Relaxed structures: In2SbAs

Films of In2SbAs with (010) faces were cut to different thicknesses. Each has the bulk's composition, and bare surfaces. Indices refer to the conventional cell of the ordered crystal (Cm). On the cubic axes of the simpler crystal in which Sb and As aren't told apart, (010) is of the type {110}. The in-plane lattice was held at the bulk's, and all atoms relaxed.

In2SbAs (Cm), relaxed in PBEsol (Quantum ESPRESSO):
{"group": "Cm", "cell": {"a": 7.706, "b": 13.38, "c": 7.701, "beta": 109.21}, "sites": [["As", "2a", 0.4991, 0, 0.4989], ["As", "4b", 0.0004, 0.3367, 0.0006], ["In", "2a", 0.3597, 0.5, 0.6167], ["In", "2a", 0.389, 0, 0.1322], ["In", "4b", 0.365, 0.3241, 0.1141], ["In", "4b", 0.3852, 0.1578, 0.6363], ["Sb", "2a", 0.4997, 0.5, 0.0007], ["Sb", "4b", 0.0007, 0.17, 0.4998]]}

The (010) surface of In2SbAs (Cm), 6.7 Å film, relaxed in PBEsol (Quantum ESPRESSO):
12
Lattice="7.7011 0.0003 0 -2.5361 7.2766 0 0 0 17.7122" pbc="T T F"
Sb 2.509 3.657 6.255
As -0.007 0.034 6.463
In 4.967 4.761 7.001
In 2.372 0.969 7.103
In 6.656 0.642 8.856
Sb -1.067 3.486 8.856
In 1.597 4.452 8.856
As 1.517 7.142 8.856
In 2.372 0.969 10.609
In 4.967 4.761 10.712
As -0.007 0.034 11.249
Sb 2.509 3.657 11.457

The (010) surface of In2SbAs (Cm), 13.4 Å film, relaxed in PBEsol (Quantum ESPRESSO):
24
Lattice="7.7011 0.0003 0 -2.5361 7.2766 0 0 0 24.4082" pbc="T T F"
Sb 2.49 3.68 6.186
As 7.649 0.052 6.489
In 4.867 4.807 7.136
In 2.266 1.067 7.218
In 1.434 4.573 8.661
In 6.502 0.738 8.779
As 1.415 7.211 8.881
Sb -1.162 3.557 8.971
In 2.602 0.772 11.039
Sb 2.658 3.595 11.034
As -2.46 7.216 10.996
In 5.288 4.575 11.294
In 6.556 0.937 13.115
As -1.192 3.578 13.412
In 1.334 4.41 13.369
Sb 1.39 7.233 13.375
Sb -2.43 7.195 15.437
As 2.683 3.573 15.527
In 5.234 4.376 15.63
In 2.702 0.935 15.747
In 0.998 4.705 17.19
In 6.135 1.169 17.273
As 6.381 3.691 17.919
Sb 3.758 0.041 18.222

The (010) surface of In2SbAs (Cm), 20.1 Å film, relaxed in PBEsol (Quantum ESPRESSO):
36
Lattice="7.7011 0.0003 0 -2.5361 7.2766 0 0 0 31.1042" pbc="T T F"
Sb 2.461 3.707 6.185
As 7.611 0.074 6.519
In 4.84 4.822 7.139
In 2.239 1.091 7.198
In 1.416 4.587 8.673
In 6.48 0.753 8.821
As 1.392 7.228 8.847
Sb -1.183 3.574 8.97
In 2.567 0.795 10.981
As -2.491 7.237 11.048
Sb 2.623 3.613 11.053
In 5.256 4.59 11.282
In 6.538 0.944 13.197
Sb 1.376 7.237 13.284
As -1.206 3.589 13.395
In 1.308 4.434 13.404
In 2.636 0.991 15.552
As 2.637 3.616 15.552
In 5.183 4.409 15.552
Sb -2.495 7.238 15.552
As -1.206 3.589 17.709
In 1.308 4.434 17.7
Sb 1.376 7.237 17.82
In 6.538 0.944 17.907
In 5.256 4.59 19.822
In 2.567 0.795 20.123
Sb 2.623 3.613 20.051
As -2.491 7.237 20.057
Sb -1.183 3.574 22.134
In 6.48 0.753 22.283
As 1.392 7.228 22.258
In 1.416 4.587 22.431
In 2.239 1.091 23.906
In 4.84 4.822 23.965
As 7.611 0.074 24.586
Sb 2.461 3.707 24.919
